Relaxed structures: PtPdCd2

One point defect at a time was put into PtPdCd2: Cd-on-Pd antisite; Cd vacancy; Cd-on-Pt antisite. The perfect cell has 36 atoms. Its lattice was held, and the atoms relaxed.

A neutral Cd-on-Pd antisite in PtPdCd2 (C2/m), 36-atom cell, relaxed in PBE:
{"group": "C2/m", "cell": {"a": 15.169, "b": 9.055, "c": 9.602, "beta": 104.12}, "sites": [["Cd", "2d", 0, 0.5, 0.5], ["Cd", "4i", 0.0024, 0, 0.2564], ["Cd", "4i", 0.1672, 0.5, 0.9166], ["Cd", "4i", 0.1713, 0.5, 0.4097], ["Cd", "8j", 0.0015, 0.3292, 0.2409], ["Cd", "8j", 0.1668, 0.1661, 0.9147], ["Cd", "8j", 0.1672, 0.1674, 0.4155], ["Pd", "4h", 0, 0.1748, 0.5], ["Pd", "4i", 0.1675, 0, 0.1669], ["Pd", "8j", 0.1676, 0.3313, 0.1639], ["Pt", "2b", 0, 0.5, 0], ["Pt", "4g", 0, 0.1569, 0], ["Pt", "4i", 0.1623, 0, 0.6637], ["Pt", "8j", 0.1639, 0.336, 0.6636]]}

A neutral Cd vacancy in PtPdCd2 (C2/m), 36-atom cell, relaxed in PBE:
35
Lattice="5.4502 4.5276 -5.2746 -5.4502 4.5276 5.2746 8.1594 0 5.0627" pbc="T T T"
Cd 7.504 4.528 -3.99
Pd 4.997 4.528 -2.756
Cd 6.946 3.001 -1.38
Cd 2.574 4.528 -1.353
Cd 6.946 6.054 -1.38
Pt 9.023 4.528 -0.194
Pt 4.535 2.994 0.041
Pt 4.535 6.061 0.041
Cd 6.591 4.528 1.248
Cd 6.565 1.457 1.327
Cd 2.023 3.015 1.264
Cd 2.023 6.04 1.264
Cd 6.565 7.598 1.327
Pd -0.466 3.014 2.498
Pd 8.657 3.002 2.455
Pd -0.466 6.041 2.498
Pd 8.657 6.053 2.455
Pd 4.032 1.473 2.623
Pd 4.074 4.528 2.608
Pd 4.032 7.582 2.623
Cd 6.133 2.931 3.796
Cd 6.133 6.124 3.796
Cd -2.873 3.008 3.904
Cd 1.53 4.528 3.888
Cd -2.873 6.048 3.904
Pt 8.204 1.422 4.973
Pt 8.172 4.528 4.976
Pt 8.204 7.633 4.973
Pt 3.593 2.987 5.139
Pt 3.593 6.068 5.139
Pt -0.912 4.528 5.287
Cd 5.679 1.448 6.263
Cd 5.635 4.528 6.347
Cd 5.679 7.608 6.263
Pd 3.193 4.528 7.787

A neutral Cd-on-Pt antisite in PtPdCd2 (C2/m), 36-atom cell, relaxed in PBE:
{"group": "C2/m", "cell": {"a": 15.169, "b": 9.055, "c": 9.602, "beta": 104.12}, "sites": [["Cd", "2c", 0, 0, 0.5], ["Cd", "4i", 0.0013, 0.5, 0.2553], ["Cd", "4i", 0.1664, 0, 0.9161], ["Cd", "4i", 0.1724, 0, 0.4098], ["Cd", "8j", 0.0002, 0.1704, 0.7588], ["Cd", "8j", 0.1665, 0.3343, 0.9141], ["Cd", "8j", 0.1671, 0.3324, 0.416], ["Pd", "2a", 0, 0, 0], ["Pd", "4g", 0, 0.3408, 0], ["Pd", "4i", 0.1619, 0.5, 0.6637], ["Pd", "8j", 0.1655, 0.1643, 0.6643], ["Pt", "4h", 0, 0.3246, 0.5], ["Pt", "4i", 0.1668, 0.5, 0.1661], ["Pt", "8j", 0.1662, 0.1698, 0.1631]]}
